Computed properties of CrFe2Ir9 (P-3m1)

This crystal was derived from FeIr3 (Pm-3m) by replacing 33.3% of the Fe by Cr in an ordered pattern.

How was it computed?
Structure relaxed by r2SCAN in our DFT code. Also run on that structure: PBEsol+SOC (VASP). Relaxed separately: the hybrid HSE06 (our DFT code) and PBEsol (our DFT code).

Computing times, on virtual CPUs of a shared AMD EPYC server
Method | k-points | One run
r2SCAN (our DFT code) | 7×7×5 | 2.5 min on 1 CPU
PBEsol (our DFT code) | 7×7×5 | 94 s on 1 CPU
PBEsol+SOC (VASP) | 7×7×5 | not given
r2SCAN (our DFT code, second run) | 7×7×5 | 80 s on 1 CPU
TM (VASP) | 7×7×5 | not given
HSE06 (our DFT code) | 7×7×5 | 78 s on 16 CPUs
PBEsol+DMFT (w2dynamics) | 8×8×6 | not given
One run is the wall time to compute the 12-atom cell from scratch, at fixed geometry with those k-points, plus any analysis of its bands, orbitals and charges, which differs between methods. DMFT's k-points and times are for primitive cells, which can have fewer atoms, and one run covers its bands and all the iterations of its loop.

r2SCAN tends to overstate a metal's moments. HSE06 tends to make a metal's bands too wide and its moments too large, so a GGA is often nearer to measurement. The density of states is a broadened average over interpolated bands, and can be 20% or more from the value at the Fermi level itself. The spins were started parallel, and another order may lie lower.

Where are the atoms?
Trigonal, P-3m1 (No. 164), with a = 5.388 Å, c = 6.590 Å
Cr 1a (0, 0, 0)
Fe 2d (2/3, 1/3, 0.334)
Ir 3e (0, 1/2, 0), 6i (0.1660, 0.3320, 0.332)

What does the calculation predict?
Property | r2SCAN | HSE06 | PBEsol | PBEsol+SOC
Formation energy (eV/atom) | −0.121 | −0.157 | −0.080 | n/a
Spin moment per atom (μB) | 0.70 | 0.74 | 0.51 | 0.57
Volume per atom (Å³) | 13.81 | 13.79 | 13.43 | n/a
Bulk modulus (GPa) | n/a | n/a | 258 | n/a
Density of states within 0.4 eV of E_F (states/eV per atom) | 0.83 | 0.55 | 1.10 | 1.10
Shear modulus (GPa) | n/a | n/a | 208 | n/a
Debye temperature from elasticity (K) | n/a | n/a | 451 | n/a

It has no band gap in r2SCAN, and the states at the Fermi level are mainly Ir d. It has none in HSE06 either. In Quantum ESPRESSO, PBEsol gives a spin moment per atom of 0.58 μB (while in our DFT code it gives 0.51 μB). The machine-learned potential MACE-MPA-0 disagrees on the bulk modulus, giving 324 GPa. Dynamical mean-field theory (PBEsol+DMFT in w2dynamics; U = 4.5 eV and J = 0.7 eV on Cr d; U = 6.6 eV and J = 0.82 eV on Fe d) describes the paramagnet at 600 K. Such results depend on U and J. The paramagnet is a metal whose quasiparticles are damped, so its mass enhancement is rough. It has a mass enhancement of 1.7 and unscreened d moments of up to 1.3 μB.

What is known of its stability?
At 0 K, r2SCAN finds no imaginary vibration at the zone centre.